Relaxed structures: HfTiCr4

One point defect at a time was put into HfTiCr4: Cr-on-Ti antisite; Cr-on-Hf antisite. The perfect cell has 24 atoms. Its lattice was held, and the atoms relaxed.

HfTiCr4 (F-43m), relaxed in r2SCAN+rVV10:
{"group": "F-43m", "cell": {"a": 6.925}, "sites": [["Cr", "16e", 0.1248, 0.1248, 0.6248], ["Hf", "4a", 0, 0, 0], ["Ti", "4c", 0.25, 0.25, 0.25]]}

A neutral Cr-on-Ti antisite in HfTiCr4 (F-43m), 24-atom cell, relaxed in r2SCAN:
{"group": "P-43m", "cell": {"a": 6.943}, "sites": [["Cr", "1a", 0, 0, 0], ["Cr", "4e", 0.3738, 0.3738, 0.3738], ["Cr", "12i", 0.124, 0.124, 0.3733], ["Hf", "4e", 0.249, 0.249, 0.751], ["Ti", "3c", 0, 0.5, 0.5]]}

A neutral Cr-on-Ti antisite in HfTiCr4 (F-43m), 24-atom cell, relaxed in PBEsol:
{"group": "P-43m", "cell": {"a": 6.896}, "sites": [["Cr", "1a", 0, 0, 0], ["Cr", "4e", 0.3739, 0.3739, 0.3739], ["Cr", "12i", 0.1242, 0.1242, 0.3734], ["Hf", "4e", 0.2488, 0.2488, 0.7512], ["Ti", "3c", 0, 0.5, 0.5]]}

A neutral Cr-on-Ti antisite in HfTiCr4 (F-43m), 24-atom cell, relaxed in r2SCAN+rVV10:
{"group": "P-43m", "cell": {"a": 6.925}, "sites": [["Cr", "1a", 0, 0, 0], ["Cr", "4e", 0.3738, 0.3738, 0.3738], ["Cr", "12i", 0.124, 0.124, 0.3733], ["Hf", "4e", 0.249, 0.249, 0.751], ["Ti", "3c", 0, 0.5, 0.5]]}

A neutral Cr-on-Hf antisite in HfTiCr4 (F-43m), 24-atom cell, relaxed in r2SCAN:
{"group": "P-43m", "cell": {"a": 6.943}, "sites": [["Cr", "1a", 0, 0, 0], ["Cr", "4e", 0.3735, 0.3735, 0.6265], ["Cr", "12i", 0.122, 0.122, 0.6291], ["Hf", "3c", 0, 0.5, 0.5], ["Ti", "4e", 0.2474, 0.2474, 0.2474]]}

A neutral Cr-on-Hf antisite in HfTiCr4 (F-43m), 24-atom cell, relaxed in PBEsol:
{"group": "P-43m", "cell": {"a": 6.896}, "sites": [["Cr", "1a", 0, 0, 0], ["Cr", "4e", 0.3736, 0.3736, 0.6264], ["Cr", "12i", 0.1222, 0.1222, 0.629], ["Hf", "3c", 0, 0.5, 0.5], ["Ti", "4e", 0.247, 0.247, 0.247]]}

A neutral Cr-on-Hf antisite in HfTiCr4 (F-43m), 24-atom cell, relaxed in r2SCAN+rVV10:
{"group": "P-43m", "cell": {"a": 6.925}, "sites": [["Cr", "1a", 0, 0, 0], ["Cr", "4e", 0.3735, 0.3735, 0.6265], ["Cr", "12i", 0.122, 0.122, 0.629], ["Hf", "3c", 0, 0.5, 0.5], ["Ti", "4e", 0.2474, 0.2474, 0.2474]]}
